Relaxed structures: YScAs

Films of YScAs with (100) faces were cut to different thicknesses. Each has the bulk's composition, and bare surfaces. Indices refer to the conventional cell of the ordered crystal (P4/nmm). The in-plane lattice was held at the bulk's, and all atoms relaxed.

The (100) surface of YScAs (P4/nmm), 4.1 Å film, relaxed in r2SCAN (our DFT code):
6
Lattice="4.1211 0 0 0 7.8467 0 0 0 15.0374" pbc="T T F"
Sc 2.061 0.166 6.362
Y 0 5.027 6.4
As 0 2.034 6.858
As 2.061 5.813 8.18
Y 2.061 2.819 8.638
Sc 0 7.68 8.675

The (100) surface of YScAs (P4/nmm), 4.1 Å film, relaxed in PBEsol (GPAW):
6
Lattice="4.0731 0 0 0 7.7633 0 0 0 15.0374" pbc="T T F"
Sc 2.037 0.15 6.355
Y 0 4.922 6.455
As 0 1.942 6.86
As 2.037 5.822 8.177
Y 2.037 2.842 8.582
Sc 0 7.613 8.683

The (100) surface of YScAs (P4/nmm), 6.1 Å film, relaxed in r2SCAN (our DFT code):
9
Lattice="4.1211 0 0 0 7.8467 0 0 0 17.0747" pbc="T T F"
Sc 2.061 0.171 6.231
Y 0 4.992 6.538
As 0 1.996 6.558
Y 2.061 2.725 8.537
As 2.061 5.808 8.537
Sc 0 7.82 8.537
As 0 1.996 10.516
Y 0 4.992 10.537
Sc 2.061 0.171 10.843

The (100) surface of YScAs (P4/nmm), 6.1 Å film, relaxed in PBEsol (GPAW):
9
Lattice="4.0731 0 0 0 7.7633 0 0 0 17.0747" pbc="T T F"
Sc 2.037 0.158 6.256
As 0 1.955 6.578
Y 0 4.926 6.596
Y 2.037 2.716 8.537
As 2.037 5.81 8.537
Sc 0 7.744 8.537
As 0 1.955 10.497
Y 0 4.926 10.479
Sc 2.037 0.158 10.819

The (100) surface of YScAs (P4/nmm), 8.1 Å film, relaxed in r2SCAN (our DFT code):
12
Lattice="4.1211 0 0 0 7.8467 0 0 0 19.1121" pbc="T T F"
Sc 2.061 0.222 6.241
Y 0 5.009 6.528
As 0 2.053 6.588
As 2.061 5.832 8.424
Sc 0 0.003 8.458
Y 2.061 2.748 8.589
Y 0 5.099 10.523
As 0 2.015 10.688
Sc 2.061 7.843 10.654
As 2.061 5.793 12.524
Y 2.061 2.837 12.584
Sc 0 7.625 12.871

The (100) surface of YScAs (P4/nmm), 8.1 Å film, relaxed in PBEsol (GPAW):
12
Lattice="4.0731 0 0 0 7.7633 0 0 0 19.1121" pbc="T T F"
Sc 2.037 0.193 6.293
As 0 2.011 6.625
Y 0 4.941 6.57
As 2.037 5.787 8.438
Sc 0 7.757 8.481
Y 2.037 2.724 8.598
Y 0 5.039 10.514
Sc 2.037 0.006 10.631
As 0 1.976 10.674
Y 2.037 2.823 12.542
As 2.037 5.752 12.487
Sc 0 7.57 12.819

The (100) surface of YScAs (P4/nmm), 10.2 Å film, relaxed in r2SCAN (our DFT code):
15
Lattice="4.1211 0 0 0 7.8467 0 0 0 21.1494" pbc="T T F"
Sc 2.061 0.208 6.242
Y 0 5.008 6.484
As 0 2.045 6.57
As 2.061 5.784 8.438
Sc 0 7.807 8.456
Y 2.061 2.75 8.57
As 0 1.989 10.575
Y 0 5.084 10.575
Sc 2.061 7.782 10.575
Y 2.061 2.75 12.58
As 2.061 5.784 12.712
Sc 0 7.807 12.693
As 0 2.045 14.58
Y 0 5.008 14.665
Sc 2.061 0.208 14.907

The (100) surface of YScAs (P4/nmm), 10.2 Å film, relaxed in PBEsol (GPAW):
15
Lattice="4.0731 0 0 0 7.7633 0 0 0 21.1494" pbc="T T F"
Sc 2.037 0.192 6.304
Y 0 4.937 6.549
As 0 2.006 6.616
As 2.037 5.746 8.46
Sc 0 7.724 8.491
Y 2.037 2.734 8.588
As 0 1.97 10.575
Y 0 5.036 10.575
Sc 2.037 7.715 10.575
Y 2.037 2.734 12.561
As 2.037 5.746 12.69
Sc 0 7.724 12.658
As 0 2.006 14.533
Y 0 4.937 14.6
Sc 2.037 0.192 14.846
